Relaxed structures: Sb2SSeTe

One point defect at a time was put into a sheet of Sb2SSeTe: Te vacancy (6-fold site); Te vacancy (3-fold site). The perfect cell has 20 atoms. Its lattice was held, and the atoms relaxed.

A sheet of Sb2SSeTe, relaxed in PBEsol (VASP):
20
Lattice="-4.035 6.9841 0 -4.035 -6.9841 0 0 0 20.2357" pbc="T T F"
Se -6.053 1.21 6.489
Se -2.018 1.21 6.489
S -4.035 -2.326 6.828
S -4.035 4.658 6.828
Sb -4.035 -4.653 7.985
Sb -4.035 2.331 7.985
Sb -6.053 -1.158 8.21
Sb -2.018 -1.158 8.21
Se -4.035 0 10.042
Se 0 0 10.042
Te -6.053 3.475 10.096
Te -2.018 3.475 10.096
Sb -4.035 -2.231 11.997
Sb -6.053 1.028 12.049
Sb -2.018 1.028 12.049
Sb -4.035 4.753 11.997
S -6.053 -1.138 13.444
S -2.018 -1.138 13.444
Te -4.035 -4.684 13.764
Te -4.035 2.3 13.764

A sheet of Sb2SSeTe, relaxed in PBE (CP2K):
20
Lattice="-4.1248 7.1693 0 -4.1248 -7.1693 0 0 0 20.2357" pbc="T T F"
Se -6.187 1.278 6.404
Se -2.062 1.278 6.404
S -4.125 -2.4 6.777
S -4.125 4.77 6.777
Sb -4.125 -4.756 7.867
Sb -4.125 2.413 7.867
Sb -6.187 -1.219 8.238
Sb -2.062 -1.219 8.238
Se -4.125 -0.034 10.057
Te -6.187 3.566 10.096
Te -2.062 3.566 10.096
Se -4.125 7.135 10.057
Sb -4.125 -2.277 11.973
Sb -4.125 4.892 11.973
Sb -6.187 1.047 12.165
Sb -2.062 1.047 12.165
S -6.187 -1.152 13.484
S -2.062 -1.152 13.484
Te -4.125 -4.807 13.843
Te -4.125 2.362 13.843

A neutral Te vacancy (6-fold site) in a sheet of Sb2SSeTe, 20-atom cell, relaxed in PBEsol (VASP):
19
Lattice="-4.035 6.9841 0 -4.035 -6.9841 0 0 0 20.2357" pbc="T T F"
Se -6.124 1.206 6.422
Se -2.05 1.205 6.68
S -4.098 -2.375 6.797
S -4.002 4.643 6.884
Sb -4.033 -4.619 7.914
Sb -5.998 -1.197 8.115
Sb -4.025 2.383 8.057
Sb -1.882 -1.395 8.646
Se -0.027 -0.014 10.038
Se -3.967 -0.054 10.105
Te -2.061 3.497 10.078
Sb -4.359 4.698 11.587
Sb -3.964 -2.157 12.009
Sb -6.002 1.084 12.122
Sb -2.03 1.099 12.084
S -5.905 -1.115 13.287
S -2.061 -1.125 13.405
Te -4.055 2.397 13.722
Te -4.012 -4.737 13.834

A neutral Te vacancy (6-fold site) in a sheet of Sb2SSeTe, 20-atom cell, relaxed in PBE (CP2K):
19
Lattice="-4.1248 7.1693 0 -4.1248 -7.1693 0 0 0 20.2357" pbc="T T F"
Se -6.254 1.378 6.187
Se -2.138 1.259 6.372
S -4.226 -2.461 6.687
S -4.07 4.747 6.784
Sb -4.18 -4.784 7.65
Sb -4.113 2.408 7.775
Sb -6.136 -1.38 8.025
Sb -1.918 -1.392 8.818
Te -2.118 3.587 10.023
Se -0.012 0.021 10.069
Se -4.022 -0.119 10.21
Sb -4.43 4.884 11.508
Sb -4.089 -2.148 12.09
Sb -2.058 1.153 12.281
Sb -6.146 1.099 12.407
S -5.991 -1.169 13.479
S -2.109 -1.107 13.461
Te -4.123 2.497 13.871
Te -4.097 -4.96 14.09

A neutral Te vacancy (3-fold site) in a sheet of Sb2SSeTe, 20-atom cell, relaxed in PBEsol (VASP):
19
Lattice="-4.035 6.9841 0 -4.035 -6.9841 0 0 0 20.2357" pbc="T T F"
Se -6.067 1.148 6.517
Se -2.003 1.148 6.517
S -4.035 4.652 6.794
S -4.035 -2.304 6.87
Sb -4.035 2.352 7.878
Sb -4.035 -4.698 8.118
Sb -6.019 -1.157 8.185
Sb -2.051 -1.157 8.185
Se -4.035 6.969 10.024
Se -4.035 0.018 10.126
Te -6.015 3.454 10.084
Te -2.055 3.454 10.084
Sb -4.035 -2.144 11.756
Sb -6.337 1.086 12.09
Sb -1.733 1.086 12.09
Sb -4.035 4.705 12.177
S -6.099 -1.096 13.394
S -1.971 -1.096 13.394
Te -4.035 2.235 13.739

A neutral Te vacancy (3-fold site) in a sheet of Sb2SSeTe, 20-atom cell, relaxed in PBE (CP2K):
19
Lattice="-4.1248 7.1693 0 -4.1248 -7.1693 0 0 0 20.2357" pbc="T T F"
Se -6.195 1.176 6.474
Se -2.055 1.176 6.474
S -4.125 4.747 6.685
S -4.125 -2.325 6.8
Sb -4.125 2.439 7.764
Sb -6.114 -1.2 8.119
Sb -2.136 -1.2 8.119
Sb -4.125 -4.864 8.165
Se -4.125 -7.147 10.027
Se -4.125 -0.021 10.063
Te -6.154 3.558 10.087
Te -2.096 3.558 10.087
Sb -4.125 -2.194 11.677
Sb -6.537 1.096 12.172
Sb -1.712 1.096 12.172
Sb -4.125 4.802 12.318
S -6.29 -1.101 13.473
S -1.96 -1.101 13.473
Te -4.125 2.319 13.871
